Relaxed structures from a DFT study of Ag on Si's site in SiC (F-43m)

They can include metastable forms and reference structures, such as a clean host or a free molecule. Learned potentials proposed many of the starting structures, and made any amorphous part.

A periodic cell (AgC72Si71, charge -2, atomic moments summing to 0.6 μB), relaxed in r2SCAN:
144
Lattice="-8.7134 -6.535 6.535 -8.7134 -6.535 -6.535 8.7134 -6.535 6.535" pbc="T T T"
Si -6.529 -6.523 -4.369
C -7.629 -7.624 -3.282
C -5.427 -5.445 -3.249
Si -4.357 -10.884 -2.181
Si -10.892 -8.718 -2.184
Si -6.545 -8.707 -2.19
Si -8.715 -6.536 -2.197
Si -4.355 -6.533 -2.173
C -14.151 -11.977 -1.091
C -11.98 -9.801 -1.089
C -7.623 -9.806 -1.089
C -3.305 -9.764 -1.087
C -9.796 -7.629 -1.094
C -5.464 -7.613 -1.09
C -3.265 -5.451 -1.085
Si -10.897 -10.891 0.001
Si -6.531 -10.891 -0.002
Si -2.199 -10.872 -0.014
Si -8.714 -8.717 0
Si -4.374 -8.697 -0.004
Si -0.001 -8.717 -0.001
Si -6.553 -6.536 0
Si -2.173 -6.535 -0.001
Si -4.374 -4.374 0.003
Si -0.001 -4.352 0
Si -2.196 -2.198 0.021
Ag -0.002 -0.002 -0.001
C -11.984 -11.98 1.089
C -7.622 -11.987 1.081
C -3.276 -11.977 1.089
C -9.805 -9.805 1.089
C -5.448 -9.801 1.089
C -1.095 -9.793 1.087
C -7.632 -7.629 1.093
C -3.263 -7.62 1.082
C 1.086 -7.624 1.093
C -5.464 -5.457 1.088
C -1.088 -5.447 1.092
C -3.306 -3.308 1.087
C 1.092 -3.277 1.089
C 1.251 -11.818 1.208
C -1.252 -1.252 1.218
Si -10.898 -13.07 2.176
Si -6.529 -13.071 2.176
Si -2.186 -13.095 2.166
Si -13.071 -10.884 2.18
Si -8.711 -10.901 2.17
Si -4.355 -10.895 2.174
Si 0.012 -10.884 2.167
Si -10.883 -8.707 2.19
Si -6.535 -8.717 2.183
Si -2.177 -8.714 2.173
Si 2.182 -8.713 2.179
Si -8.713 -6.535 2.196
Si -4.354 -6.539 2.169
Si -0.001 -6.535 2.182
Si -2.184 -4.358 2.18
Si 2.174 -4.356 2.174
Si -0.026 -2.187 2.166
C -9.798 -16.311 3.244
C -7.628 -9.829 3.247
C -5.422 -7.626 3.243
C -11.984 -14.158 3.266
C -7.621 -14.156 3.262
C -3.294 -14.16 3.291
C -9.806 -11.985 3.262
C -5.444 -11.984 3.267
C -1.088 -11.985 3.253
C -11.976 -9.801 3.271
C -3.263 -9.805 3.263
C 1.084 -9.779 3.286
C -9.799 -7.623 3.283
C -1.093 -7.621 3.272
C 3.269 -7.623 3.268
C 1.092 -5.451 3.272
C -3.27 -5.449 3.267
C -1.086 -3.297 3.292
C 3.262 -3.266 3.264
Si -2.171 -10.9 4.345
Si -8.731 -17.418 4.366
Si -10.897 -15.249 4.354
Si -6.538 -15.248 4.36
Si -8.713 -13.07 4.352
Si -4.361 -13.074 4.364
Si -10.888 -10.89 4.362
Si -6.53 -10.893 4.355
Si 2.176 -10.889 4.351
Si -8.692 -8.721 4.37
Si -4.359 -8.723 4.353
Si 0.001 -8.705 4.364
Si 4.36 -8.711 4.361
Si -6.528 -6.556 4.367
Si -2.185 -6.536 4.359
Si 2.183 -6.536 4.358
Si -4.359 -4.359 4.359
Si -0.004 -4.368 4.366
C -9.961 -18.348 5.322
C -7.457 -7.784 5.322
C -7.62 -16.327 5.445
C -9.8 -14.159 5.441
C -7.627 -11.982 5.442
C -3.251 -11.993 5.446
C 1.081 -11.978 5.441
C -9.808 -9.811 5.448
C -5.41 -9.843 5.448
C -1.092 -9.802 5.445
C 3.265 -9.806 5.445
C -3.271 -7.628 5.445
C 5.439 -7.63 5.448
C 3.269 -5.445 5.445
C -5.451 -14.155 5.453
C 1.091 -7.62 5.452
C -1.092 -5.453 5.454
Si -6.514 -17.406 6.541
Si -4.341 -15.232 6.538
Si -6.542 -13.07 6.536
Si -2.162 -13.071 6.534
Si -4.341 -10.91 6.531
Si -0.001 -10.89 6.535
Si -6.517 -8.735 6.519
Si -2.184 -8.715 6.533
Si 2.182 -8.715 6.536
Si -4.364 -6.536 6.534
Si -0.001 -6.536 6.535
Si 4.364 -6.535 6.535
C -5.412 -16.301 7.621
C -3.25 -14.15 7.625
C -5.45 -11.986 7.619
C -1.083 -11.979 7.628
C -3.266 -9.806 7.624
C 1.091 -9.801 7.623
C -5.438 -7.631 7.623
C -1.092 -7.619 7.616
C 3.27 -7.627 7.624
Si -4.36 -13.068 8.707
Si -2.177 -10.888 8.718
Si 2.169 -10.9 8.724
Si -4.359 -8.713 8.71
Si -0.002 -8.704 8.704
Si 4.357 -8.722 8.717
C -3.289 -11.98 9.783
C 1.087 -11.984 9.815
C 3.261 -9.805 9.806
Si -2.184 -13.051 10.905

A periodic cell (AgC72Si71, atomic moments summing to 1.8 μB), relaxed in r2SCAN:
144
Lattice="-8.7134 -6.535 6.535 -8.7134 -6.535 -6.535 8.7134 -6.535 6.535" pbc="T T T"
C -9.948 -7.767 -5.301
Si -8.71 -8.735 -4.333
Si -6.513 -6.536 -4.333
C -5.45 -9.799 -3.269
C -7.623 -7.624 -3.265
C -9.803 -9.823 -3.245
C -5.424 -5.439 -3.247
Si -13.069 -10.887 -2.181
Si -8.713 -10.901 -2.166
Si -4.36 -10.886 -2.182
Si -10.891 -8.714 -2.173
Si -6.535 -8.712 -2.175
Si -4.348 -6.533 -2.169
C -14.158 -11.976 -1.092
C -9.804 -11.984 -1.084
C -5.442 -11.978 -1.09
C -11.981 -9.802 -1.089
C -7.623 -9.804 -1.087
C -3.288 -9.777 -1.094
C -9.799 -7.623 -1.089
C -5.451 -7.616 -1.089
C -3.262 -5.444 -1.086
Si -13.073 -13.066 0
Si -8.713 -13.067 0
Si -4.354 -13.066 -0.001
Si -10.895 -10.892 0
Si -6.532 -10.891 -0.001
Si -2.201 -10.864 0.003
Si -8.713 -8.714 0
Si -4.365 -8.7 0
Si -0.001 -8.708 -0.001
Si -6.54 -6.533 -0.001
Si -2.172 -6.531 -0.002
Si -4.366 -4.364 -0.003
Si -2.202 -2.2 -0.006
C -14.158 -14.158 1.091
C -5.442 -14.156 1.087
C -11.983 -11.98 1.089
C -7.622 -11.984 1.083
C -3.269 -11.975 1.09
C -9.803 -9.805 1.085
C -5.444 -9.8 1.087
C -1.09 -9.795 1.09
C -7.626 -7.623 1.088
C -3.26 -7.619 1.083
C 1.087 -7.621 1.092
C -5.452 -5.447 1.086
C -1.086 -5.443 1.09
C -3.289 -3.288 1.092
C 1.09 -3.268 1.089
C 1.234 -11.832 1.234
Si -13.07 -15.247 2.18
Si -8.712 -15.234 2.166
Si -4.36 -15.247 2.18
Si -10.892 -13.068 2.176
Si -6.532 -13.067 2.175
Si -2.202 -13.063 2.201
Si -13.064 -10.887 2.179
Si -8.714 -10.902 2.166
Si -4.358 -10.887 2.18
Si -0.003 -10.863 2.202
Si -10.89 -8.713 2.172
Si -6.534 -8.713 2.173
Si -2.178 -8.707 2.18
Si 2.18 -8.706 2.181
Si -4.349 -6.531 2.166
Si -0.001 -6.532 2.181
Si -2.178 -4.358 2.181
Si 2.177 -4.357 2.179
C -9.804 -16.311 3.244
C -7.621 -9.825 3.244
C -5.424 -7.624 3.245
C -5.449 -16.336 3.267
C -11.982 -14.154 3.265
C -7.622 -14.153 3.263
C -3.286 -14.161 3.29
C -9.802 -11.982 3.264
C -5.443 -11.981 3.267
C -1.089 -11.977 3.27
C -11.976 -9.799 3.268
C -3.263 -9.801 3.267
C 1.091 -9.776 3.29
C -9.804 -7.623 3.262
C -1.091 -7.618 3.271
C 3.269 -7.617 3.268
C -3.269 -5.445 3.267
C 1.089 -5.446 3.27
Si -8.711 -17.399 4.331
Si -8.716 -8.735 4.329
Si -6.513 -6.527 4.33
Si -10.892 -15.24 4.353
Si -6.535 -15.242 4.355
Si -8.712 -13.067 4.354
Si -4.364 -13.067 4.367
Si 0 -13.068 4.357
Si -10.89 -10.893 4.354
Si -6.533 -10.896 4.354
Si -2.177 -10.888 4.36
Si 2.18 -10.886 4.359
Si -4.354 -8.713 4.354
Si -0.002 -8.698 4.368
Si 4.356 -8.712 4.353
Si -2.182 -6.532 4.359
Si 2.179 -6.531 4.359
C -9.947 -18.367 5.3
C -7.478 -7.767 5.298
C -7.625 -16.33 5.443
C -9.8 -14.155 5.443
C -7.625 -11.979 5.444
C -3.261 -11.983 5.448
C 1.088 -11.977 5.445
C -9.802 -9.802 5.443
C -5.425 -9.823 5.442
C -1.091 -9.796 5.448
C 3.268 -9.798 5.446
C -3.272 -7.621 5.447
C 5.444 -7.623 5.442
C -5.45 -14.156 5.45
C 1.09 -7.616 5.451
Si -6.512 -17.398 6.53
Si -4.346 -15.236 6.533
Si -6.54 -13.069 6.535
Si -2.171 -13.068 6.535
Si -8.712 -10.891 6.533
Si -4.348 -10.9 6.536
Si 0 -10.887 6.533
Si -6.512 -8.734 6.538
Si -2.181 -8.709 6.534
Si 2.18 -8.708 6.535
C -5.423 -16.312 7.627
C -3.261 -14.151 7.621
C -5.452 -11.979 7.619
C -1.087 -11.975 7.623
C -3.269 -9.798 7.622
C 1.09 -9.797 7.62
C -1.09 -7.617 7.618
Si -4.364 -13.068 8.702
Si 0 -13.067 8.711
Si -2.179 -10.886 8.708
Si 2.178 -10.887 8.708
C -3.288 -11.974 9.78
C 1.089 -11.975 9.797
Si -2.201 -13.071 10.866
Ag 0 -13.068 13.069

A periodic cell (AgC36Si35, charge +3), relaxed in HSE06:
72
Lattice="0 -4.3567 8.7134 8.7134 0 4.3567 -4.3567 8.7134 0" pbc="T T T"
C -1.089 3.27 1.084
C 1.247 1.238 1.242
Si 2.222 -0.044 2.213
Si -0.037 2.211 2.215
Si -2.179 4.351 2.188
Si -0.001 6.516 2.168
C 1.089 -1.088 3.273
C -1.099 1.094 3.269
C 3.281 1.098 3.274
C 1.105 3.278 3.28
C -1.09 5.443 3.262
C 3.264 5.432 3.259
C 1.078 7.618 3.257
Si -0.005 4.362 4.343
Si 2.143 6.495 4.302
Si 0.005 0.01 4.354
Si 4.356 -0.01 4.359
Si 2.182 2.176 4.362
Si 6.494 2.213 4.393
Si 4.347 4.353 4.362
Si -2.165 6.536 4.351
C 3.269 -1.091 5.439
C 1.091 1.087 5.437
C 5.431 1.091 5.442
C -1.075 3.255 5.422
C 3.266 3.268 5.441
C -3.269 5.446 5.43
C 1.093 5.448 5.449
C 5.446 5.432 5.444
C 3.139 7.493 5.571
Si 4.359 -2.17 6.519
Si 0.039 -2.14 6.491
Si 2.186 0.007 6.52
Si 0.008 2.174 6.523
Si 4.342 2.186 6.537
Si 2.182 4.35 6.527
Si -2.15 4.389 6.489
Si 6.494 0.038 6.563
Si 4.403 6.495 6.569
C -3.139 3.128 7.487
C 1.094 -1.086 7.615
C 5.428 -1.099 7.633
C -1.08 1.078 7.606
C 3.263 1.089 7.616
C 1.086 3.265 7.609
C 5.441 3.265 7.62
C -1.08 5.444 7.61
C 3.255 5.439 7.628
Ag 0.004 -4.33 8.708
Si 6.532 -2.179 8.707
Si 2.22 -2.147 8.668
Si 0.007 -0.003 8.712
Si 4.343 0.01 8.7
Si 2.165 2.169 8.692
Si 6.522 2.188 8.71
Si 0.001 4.342 8.692
Si 4.361 4.347 8.707
Si -2.144 2.134 8.752
C 5.429 -3.26 9.783
C 3.284 -1.075 9.808
C 7.608 -1.075 9.784
C 1.089 1.082 9.794
C 5.45 1.091 9.8
C -1.081 3.262 9.794
C 3.258 3.262 9.782
Si 4.301 2.138 10.849
Si 2.135 4.31 10.843
Si 4.357 -2.18 10.888
Si 2.17 -0.005 10.878
Si 6.531 0.003 10.891
C 7.472 -3.132 11.825
C 5.433 -1.078 11.967

A periodic cell (AgC36Si35, charge +2, net moment 1 μB), relaxed in HSE06:
72
Lattice="0 -4.3567 8.7134 8.7134 0 4.3567 -4.3567 8.7134 0" pbc="T T T"
Ag -4.355 8.706 0.008
C -1.091 3.271 1.091
C 1.236 1.227 1.228
Si 2.218 -0.041 2.215
Si -0.037 2.201 2.214
Si -2.183 4.361 2.189
Si 2.177 4.356 2.177
Si 0.001 6.52 2.175
C 1.09 -1.09 3.277
C -1.101 1.091 3.276
C 3.28 1.097 3.28
C 1.103 3.276 3.275
C -1.087 5.444 3.266
C 3.267 5.447 3.268
C 1.082 7.618 3.265
Si 0.002 4.356 4.346
Si 2.148 6.507 4.335
Si 0.007 0.011 4.358
Si 4.359 -0.008 4.365
Si -2.183 2.187 4.362
Si 2.18 2.18 4.365
Si 6.499 2.205 4.396
Si 4.349 4.363 4.365
Si -2.165 6.536 4.357
C 3.272 -1.091 5.446
C 1.093 1.091 5.444
C -1.068 3.262 5.421
C 3.268 3.272 5.446
C -3.263 5.446 5.434
C 1.088 5.438 5.447
C 5.444 5.449 5.447
C 5.433 1.09 5.453
C 3.118 7.515 5.596
Si 4.365 -2.173 6.529
Si 0.04 -2.147 6.498
Si 2.185 0.006 6.527
Si 0.006 2.179 6.529
Si 4.345 2.186 6.541
Si -2.133 4.379 6.485
Si 2.179 4.352 6.534
Si 6.487 0.02 6.581
Si 4.377 6.509 6.571
C -3.122 3.167 7.477
C 1.096 -1.087 7.623
C 5.418 -1.091 7.649
C -1.077 1.078 7.617
C 3.265 1.088 7.623
C 1.09 3.264 7.62
C 5.444 3.266 7.625
C -1.074 5.445 7.614
C 3.26 5.435 7.638
Si 2.219 -2.155 8.674
Si 6.532 -2.175 8.711
Si 0.007 -0.004 8.718
Si 4.343 0.005 8.714
Si -2.148 2.151 8.735
Si 2.171 2.169 8.702
Si 0.002 4.346 8.7
Si 4.362 4.349 8.713
C 5.435 -3.26 9.793
C 3.278 -1.078 9.816
C 7.614 -1.075 9.79
C 1.092 1.083 9.802
C 5.446 1.088 9.804
C -1.081 3.263 9.8
C 3.265 3.261 9.791
Si 4.358 -2.179 10.894
Si 6.535 0.005 10.895
Si 4.328 2.154 10.864
Si 2.145 4.313 10.856
C 7.487 -3.133 11.836
C 5.436 -1.077 11.976

A periodic cell (AgC36Si35, charge +1), relaxed in HSE06:
72
Lattice="0 -4.3567 8.7134 8.7134 0 4.3567 -4.3567 8.7134 0" pbc="T T T"
C -1.093 3.256 1.089
C 1.281 1.191 1.188
Si 2.237 -0.029 2.201
Si -0.009 2.177 2.183
Si -2.184 4.356 2.181
Si -0.001 6.513 2.176
C 1.091 -1.085 3.263
C -1.094 1.088 3.266
C 3.288 1.092 3.286
C 1.103 3.268 3.263
C -1.094 5.437 3.266
C 3.261 5.462 3.269
C 1.06 7.616 3.263
Si 0.005 4.346 4.338
Si 2.126 6.513 4.335
Si 0.004 0.004 4.356
Si 4.354 -0.004 4.37
Si -2.177 2.189 4.357
Si 2.183 2.178 4.36
Si 6.474 2.207 4.387
Si 4.341 4.376 4.362
Si -2.176 6.532 4.355
C 3.266 -1.094 5.447
C 1.095 1.083 5.444
C -1.061 3.258 5.418
C 3.26 3.277 5.445
C -3.267 5.441 5.447
C 1.073 5.427 5.439
C 5.449 5.455 5.439
C 5.414 1.099 5.463
C 3.079 7.537 5.545
Si 0.014 -2.178 6.534
Si 4.37 -2.172 6.527
Si 2.182 -0.003 6.534
Si 0.01 2.172 6.531
Si 4.334 2.192 6.545
Si -2.123 4.367 6.497
Si 2.174 4.359 6.529
Si 4.369 6.539 6.534
Si 6.483 0.026 6.564
C -3.077 3.176 7.523
C 1.103 -1.108 7.629
C -1.054 1.058 7.624
C 3.26 1.091 7.631
C 1.095 3.264 7.619
C 5.439 3.27 7.626
C -1.06 5.446 7.605
C 3.259 5.454 7.621
C 5.421 -1.082 7.651
Si 2.24 -2.165 8.683
Si 6.528 -2.172 8.714
Si 0.017 -0.022 8.72
Si 4.35 0.016 8.723
Si -2.121 2.148 8.727
Si 2.174 2.176 8.714
Si 0.004 4.348 8.697
Ag -4.354 4.356 8.713
Si 4.356 4.36 8.714
C 5.425 -3.261 9.782
C 3.288 -1.071 9.814
C 7.618 -1.086 9.803
C 1.095 1.078 9.803
C 5.454 1.106 9.818
C -1.061 3.255 9.801
C 3.261 3.277 9.805
Si 4.359 -2.175 10.896
Si 2.184 0.001 10.891
Si 6.537 0.004 10.904
Si 4.343 2.187 10.892
Si 2.122 4.333 10.87
C 7.432 -3.163 11.886
C 5.42 -1.06 11.983

A periodic cell (AgC36Si35, net moment 3 μB), relaxed in HSE06:
72
Lattice="0 -4.3567 8.7134 8.7134 0 4.3567 -4.3567 8.7134 0" pbc="T T T"
C -1.088 3.272 1.089
C 1.24 1.234 1.235
Si 2.207 -0.007 2.201
Si -0.001 2.204 2.197
Si -2.177 4.359 2.181
Si 2.179 4.358 2.179
Si 0.003 6.53 2.176
C 1.093 -1.087 3.273
C -1.089 1.101 3.261
C 3.29 1.09 3.29
C 1.097 3.288 3.284
C -1.087 5.446 3.268
C 3.258 5.445 3.271
C 1.083 7.623 3.269
Si 0 0.015 4.345
Si 4.368 0.002 4.37
Si -2.179 2.178 4.359
Si 2.186 2.185 4.36
Si 6.513 2.204 4.365
Si 0.005 4.359 4.357
Si 4.347 4.37 4.361
Si -2.172 6.537 4.356
Si 2.155 6.516 4.351
C 3.269 -1.088 5.449
C 1.093 1.092 5.44
C -1.074 3.265 5.421
C -3.265 5.445 5.44
C 5.447 1.095 5.456
C 3.269 3.272 5.452
C 1.076 5.434 5.453
C 5.446 5.444 5.45
C 3.126 7.482 5.591
Si 0.006 -2.156 6.509
Si 4.357 -2.177 6.535
Si 2.181 0.006 6.531
Si 0 2.176 6.528
Si 4.356 2.185 6.543
Si -2.16 4.359 6.511
Si 2.18 4.357 6.541
Si 6.516 0.008 6.558
Si 4.366 6.514 6.563
C -3.127 3.12 7.482
C 1.1 -1.094 7.616
C 5.424 -1.091 7.637
C -1.068 1.066 7.619
C 3.266 1.091 7.624
C 1.086 3.262 7.619
C 5.451 3.269 7.628
C -1.092 5.443 7.615
C 3.268 5.427 7.649
Ag 0.002 -4.351 8.714
Si 2.204 -2.161 8.704
Si 6.528 -2.178 8.713
Si 0.012 -0.013 8.709
Si 4.353 0.002 8.714
Si -2.155 2.151 8.719
Si 2.173 2.176 8.711
Si 4.357 4.344 8.726
Si -0.011 4.351 8.7
C 5.42 -3.27 9.782
C 3.281 -1.069 9.806
C 7.623 -1.069 9.777
C 1.089 1.083 9.8
C 5.447 1.076 9.787
C -1.086 3.261 9.801
C 3.264 3.257 9.806
Si 4.356 -2.173 10.892
Si 6.534 0 10.889
Si 4.345 2.149 10.874
Si 2.151 4.347 10.868
C 7.475 -3.123 11.833
C 5.425 -1.068 11.982

A periodic cell (AgC36Si35, charge -1, net moment 2 μB), relaxed in HSE06:
72
Lattice="0 -4.3567 8.7134 8.7134 0 4.3567 -4.3567 8.7134 0" pbc="T T T"
C -1.087 3.273 1.085
C 1.24 1.236 1.229
Si 2.196 -0.009 2.199
Si -0.004 2.202 2.192
Si -2.175 4.356 2.178
Si 2.181 4.364 2.186
Si 0.013 6.539 2.185
C 1.092 -1.092 3.272
C -1.088 1.098 3.254
C 3.288 1.09 3.291
C 1.095 3.288 3.283
C -1.084 5.448 3.265
C 3.259 5.447 3.278
C 1.099 7.628 3.276
Si 0.002 0.016 4.334
Si 6.534 2.194 4.334
Si 4.377 0.001 4.368
Ag 8.676 0.003 4.364
Si 2.184 2.185 4.36
Si 0.002 4.358 4.359
Si 4.35 4.369 4.361
Si -2.175 6.537 4.355
Si 2.174 6.526 4.388
C 3.272 -1.088 5.447
C 1.093 1.094 5.439
C 5.461 1.089 5.448
C -1.08 3.262 5.424
C -3.266 5.448 5.436
C 3.271 3.27 5.452
C 1.067 5.423 5.453
C 5.445 5.439 5.458
C 3.151 7.461 5.606
Si -0.012 -2.151 6.502
Si 2.18 0.005 6.53
Si 6.535 -0.025 6.544
Si -0.003 2.175 6.53
Si 4.367 2.178 6.534
Si -2.171 4.362 6.511
Si 2.176 4.354 6.547
Si 0 6.533 6.538
Si 4.339 6.509 6.565
C -3.127 3.124 7.485
C 1.096 -1.085 7.611
C 5.417 -1.091 7.642
C -1.072 1.067 7.622
C 3.267 1.095 7.62
C 1.079 3.26 7.625
C 5.451 3.265 7.626
C -1.099 5.441 7.616
C 3.269 5.405 7.666
Si 2.192 -2.16 8.7
Si 6.529 -2.18 8.712
Si 0.012 -0.01 8.709
Si 4.352 0 8.712
Si -2.167 2.153 8.725
Si 2.177 2.18 8.715
Si 6.536 2.175 8.709
Si 4.357 4.34 8.731
Si -0.016 4.355 8.705
C 5.414 -3.27 9.782
C 3.274 -1.066 9.805
C 7.626 -1.053 9.759
C 1.091 1.087 9.802
C 5.444 1.08 9.785
C -1.089 3.26 9.805
C 3.264 3.256 9.813
Si 4.353 -2.172 10.89
Si 6.535 0 10.881
Si 4.343 2.154 10.88
Si 2.171 4.377 10.881
C 7.509 -3.103 11.818
C 5.423 -1.062 11.979

A periodic cell (AgC36Si35, charge -2, net moment 1 μB), relaxed in HSE06:
72
Lattice="0 -4.3567 8.7134 8.7134 0 4.3567 -4.3567 8.7134 0" pbc="T T T"
C -1.089 3.278 1.087
C 1.25 1.236 1.223
Si 2.199 -0.011 2.188
Si -0.005 2.195 2.18
Si -2.178 4.365 2.176
Si 2.192 4.372 2.189
Si 0.013 6.543 2.185
C 1.092 -1.091 3.269
C -1.085 1.098 3.256
C 3.289 1.091 3.288
C 1.1 3.288 3.273
C -1.083 5.45 3.267
C 3.261 5.463 3.279
C 1.093 7.632 3.277
Si 0.003 0.016 4.335
Si 6.527 2.196 4.334
Si 4.376 0.006 4.369
Si -2.171 2.178 4.357
Si 2.187 2.188 4.356
Si 0.008 4.354 4.355
Si 4.348 4.385 4.36
Si -2.18 6.534 4.36
Si 2.176 6.543 4.396
Ag 4.354 8.711 4.355
C 3.273 -1.087 5.447
C 1.099 1.094 5.439
C -1.064 3.267 5.416
C -3.265 5.444 5.444
C 1.068 5.422 5.446
C 5.45 1.098 5.453
C 3.269 3.276 5.452
C 5.448 5.448 5.453
C 3.12 7.479 5.612
Si -0.019 -2.168 6.523
Si 2.182 0.003 6.534
Si 6.531 -0.022 6.54
Si -0.001 2.175 6.531
Si 4.364 2.183 6.536
Si -2.169 4.335 6.524
Si 2.176 4.36 6.545
Si 0.007 6.532 6.54
Si 4.329 6.528 6.545
C -3.094 3.133 7.496
C 1.104 -1.092 7.615
C 5.416 -1.081 7.646
C -1.052 1.054 7.628
C 3.267 1.098 7.627
C 1.086 3.262 7.628
C 5.45 3.269 7.628
C -1.087 5.439 7.611
C 3.271 5.411 7.661
Si 2.201 -2.17 8.698
Si 6.532 -2.173 8.712
Si 0.02 -0.015 8.71
Si 4.356 0.002 8.719
Si -2.164 2.165 8.697
Si 2.184 2.185 8.725
Si 4.356 4.346 8.737
Si -0.012 4.358 8.706
C 5.418 -3.267 9.781
C 3.276 -1.065 9.807
C 7.633 -1.056 9.763
C 1.096 1.088 9.807
C 5.447 1.079 9.785
C -1.078 3.258 9.802
C 3.27 3.262 9.824
Si 4.36 -2.165 10.893
Si 6.541 0.002 10.886
Si 4.385 2.179 10.903
Si 2.177 4.391 10.898
C 7.484 -3.092 11.844
C 5.415 -1.047 11.986

A periodic cell (AgC36Si35, charge -3), relaxed in HSE06:
72
Lattice="0 -4.3567 8.7134 8.7134 0 4.3567 -4.3567 8.7134 0" pbc="T T T"
C -1.083 3.271 1.09
C 1.253 1.242 1.246
Si 2.181 0.022 2.176
Si 0.033 2.178 2.171
Si -2.176 4.357 2.169
Si 2.189 4.365 2.189
Si -0.001 6.544 2.178
C 1.095 -1.089 3.271
C -1.078 1.103 3.259
C 3.301 1.084 3.3
C 1.095 3.302 3.288
C -1.089 5.446 3.265
C 3.254 5.457 3.276
C 1.083 7.626 3.271
Si 0.002 0.014 4.335
Si 2.186 2.185 4.349
Si 6.54 2.183 4.332
Si 4.377 0.004 4.373
Si -2.169 2.17 4.356
Si 0.003 4.355 4.36
Si 4.344 4.381 4.356
Si -2.186 6.532 4.357
Si 2.176 6.545 4.387
C 3.27 -1.094 5.448
C 1.098 1.091 5.441
C -1.07 3.268 5.417
C -3.27 5.44 5.44
C 1.057 5.424 5.446
C 5.456 1.092 5.457
C 3.265 3.272 5.453
C 5.444 5.443 5.451
C 3.112 7.468 5.605
Si -0.025 -2.18 6.531
Si 2.176 -0.008 6.536
Si 6.547 -0.021 6.537
Si -0.008 2.173 6.529
Si 4.364 2.177 6.533
Si -2.188 4.328 6.536
Si 2.173 4.365 6.54
Si 0 6.528 6.545
Si 4.333 6.538 6.537
C -3.112 3.106 7.469
C 1.102 -1.099 7.622
C 5.418 -1.083 7.64
C -1.058 1.056 7.628
C 3.262 1.093 7.622
C 1.084 3.26 7.621
C 5.451 3.263 7.625
C -1.098 5.438 7.614
C 3.272 5.413 7.656
Ag 0.002 -4.351 8.713
Si 2.182 -2.189 8.736
Si 6.527 -2.176 8.71
Si 0.015 -0.018 8.709
Si 4.358 -0.002 8.716
Si -2.182 2.176 8.69
Si 2.179 2.182 8.72
Si 4.353 4.341 8.731
Si -0.021 4.358 8.7
C 5.411 -3.275 9.771
C 3.283 -1.055 9.805
C 7.63 -1.06 9.766
C 1.091 1.088 9.805
C 5.442 1.069 9.769
C -1.086 3.263 9.799
C 3.265 3.255 9.812
Si 4.356 -2.17 10.891
Si 6.534 0.003 10.883
Si 4.38 2.174 10.9
Si 2.175 4.382 10.896
C 7.462 -3.107 11.82
C 5.417 -1.052 11.987

A periodic cell (AgC36Si35, charge +3), relaxed in DD-RSH-CAM:
72
Lattice="0 -4.3567 8.7134 8.7134 0 4.3567 -4.3567 8.7134 0" pbc="T T T"
C -1.09 3.271 1.084
C 1.256 1.248 1.251
Si 2.224 -0.045 2.215
Si -0.039 2.213 2.216
Si -2.179 4.351 2.188
Si -0.001 6.516 2.168
C 1.09 -1.088 3.274
C -1.099 1.094 3.27
C 3.282 1.099 3.274
C 1.107 3.278 3.28
C -1.09 5.442 3.262
C 3.264 5.431 3.259
C 1.078 7.617 3.257
Si -0.005 4.362 4.343
Si 2.142 6.494 4.3
Si 0.005 0.01 4.354
Si 4.356 -0.01 4.359
Si 2.182 2.176 4.363
Si 6.492 2.215 4.395
Si 4.347 4.353 4.363
Si -2.165 6.536 4.351
C 3.269 -1.091 5.439
C 1.092 1.087 5.436
C 5.43 1.091 5.442
C -1.074 3.253 5.42
C 3.266 3.268 5.442
C -3.268 5.446 5.429
C 5.447 5.432 5.445
C 1.093 5.447 5.45
C 3.129 7.483 5.582
Si 4.358 -2.17 6.518
Si 0.041 -2.139 6.489
Si 2.186 0.007 6.52
Si 0.008 2.173 6.523
Si 4.342 2.186 6.537
Si 2.182 4.349 6.527
Si -2.148 4.39 6.486
Si 6.491 0.039 6.564
Si 4.405 6.494 6.571
C -3.128 3.118 7.476
C 1.094 -1.086 7.615
C 5.426 -1.1 7.633
C -1.08 1.078 7.604
C 3.263 1.089 7.616
C 1.086 3.264 7.608
C 5.441 3.266 7.62
C -1.08 5.444 7.61
C 3.254 5.439 7.628
Ag 0.004 -4.332 8.708
Si 6.532 -2.179 8.707
Si 2.222 -2.146 8.667
Si 0.007 -0.004 8.712
Si 4.343 0.011 8.699
Si 2.165 2.169 8.692
Si 6.522 2.188 8.709
Si 0.001 4.341 8.692
Si 4.361 4.347 8.707
Si -2.142 2.132 8.753
C 5.428 -3.259 9.783
C 3.284 -1.074 9.81
C 7.607 -1.074 9.784
C 1.088 1.082 9.794
C 5.45 1.091 9.799
C -1.081 3.262 9.794
C 3.258 3.261 9.781
Si 4.299 2.137 10.847
Si 2.134 4.309 10.841
Si 4.357 -2.18 10.888
Si 2.169 -0.004 10.878
Si 6.531 0.003 10.891
C 7.463 -3.122 11.815
C 5.433 -1.077 11.966
